KAgMnF4 (P4/mmm)

The starting structure is that of K2CuF4 (I4/mcm), with Cu replaced by Mn, and the K on one of its sites replaced by Ag.

VASP relaxed the atoms and the lattice in PBE+U, with PBE PAW potentials (F, K_sv, Mn_pv, Ag), a 520 eV cutoff, Gaussian smearing of 0.05 eV, U = 3.9 eV on Mn d and 4×4×4 k-points along the computed cell's own vectors. The spins are collinear and spin–orbit coupling is left out, so no moment has an orbital part. An atom's moment is the part within a sphere round it, so the atoms' moments needn't add up to the cell's. In a test, such moments on V to Ni lay typically 0.2 to 0.4 μB from measured ordered moments. In a test, a search of spin orders like the one below ended with antiparallel spins for three in four known antiferromagnets, and with parallel ones for seven in eight ferromagnets.

Computing times, on virtual CPUs of a shared Intel Xeon server
Method | k-points | Work | Runs | Total CPU time
PBE+U (VASP) | 4×4×4 | 1 cell of 28 atoms, relaxed | 6 | 8 h
A total includes any relaxation, mostly from another method's geometry, and further runs for band edges, spin states, other properties or references, whose cells and meshes can differ.

A machine-learned potential finds that the relaxed structure, once disturbed, distorts and gains about 32 meV per atom or more. The PBE+U formation energy is against the pure elements, each relaxed by the same method but with no U on Mn. It includes the fitted corrections of Wang et al. (2021) that the Materials Project uses: −0.462 eV for each F and −1.668 eV for each Mn. In a test on known compounds, such values lay typically 0.05 eV per atom from measured enthalpies, and over 0.18 in one case of ten. It doesn't show whether the crystal is stable against other compounds.

Property | Method and value
Net spin moment of the 28-atom cell | PBE+U gives 0.00 μB
Formation energy | PBE+U gives −2.442 eV/atom
Volume | PBE+U gives 16.38 Å³ per atom

In PBE+U the state given has antiparallel spins that cancel, and a gap at the computed k-points. Its spins started with sizes of 5 μB on Mn. The crystal was first relaxed from a start with parallel spins, and two other patterns of signs were then tried at that geometry. The lower lay 18 meV per atom of Mn below the first state, so it was relaxed in its turn and is the one given. The first had parallel spins, with a net moment of 19.99 μB for this cell. An order that wasn't tried may lie lower. The relaxation kept the symmetry of the atoms and their starting spins. Any distortions of under 0.02 Å were then averaged out. The crystal started in the space group I4/mcm and ended in P4/mmm. That change may belong to this one state at 0 K, and need not be seen in a sample.

The crystal is tetragonal (P4/mmm). Its 28-atom cell in fractional coordinates:
a, b, c = 5.966, 5.966, 13.556 Å; α, β, γ = 102.71°, 77.29°, 90°
F 0.1658 0.8342 0.6684
F 0.5 0.5 0.5
F 0.0808 0.4192 0.8385
F 0 0.5 0.5
F 0.25 0.25 0
F 0.8342 0.1658 0.3316
F 0.5808 0.9192 0.8385
F 0.9192 0.5808 0.1615
F 0.3342 0.6658 0.3316
F 0.5 0 0.5
F 0.75 0.75 0
F 0.4192 0.0808 0.1615
F 0.25 0.75 0
F 0.6658 0.3342 0.6684
F 0.75 0.25 0
F 0 0 0.5
K 0.3249 0.1751 0.3503
K 0.6751 0.8249 0.6497
K 0.1751 0.3249 0.6497
K 0.8249 0.6751 0.3503
Mn 0.5 0 0
Mn 0 0.5 0
Mn 0.75 0.25 0.5
Mn 0.25 0.75 0.5
Ag 0.4278 0.5722 0.1444
Ag 0.5722 0.4278 0.8556
Ag 0.9278 0.0722 0.1444
Ag 0.0722 0.9278 0.8556

Spin moments in μB, in the same order of atoms:
PBE+U: −0.02 0.00 −0.02 0.00 0.00 0.02 0.02 −0.02 −0.02 0.00 0.00 0.02 0.00 0.02 0.00 0.00 0.00 0.00 0.00 0.00 4.65 −4.65 4.65 −4.65 0.00 0.00 0.00 0.00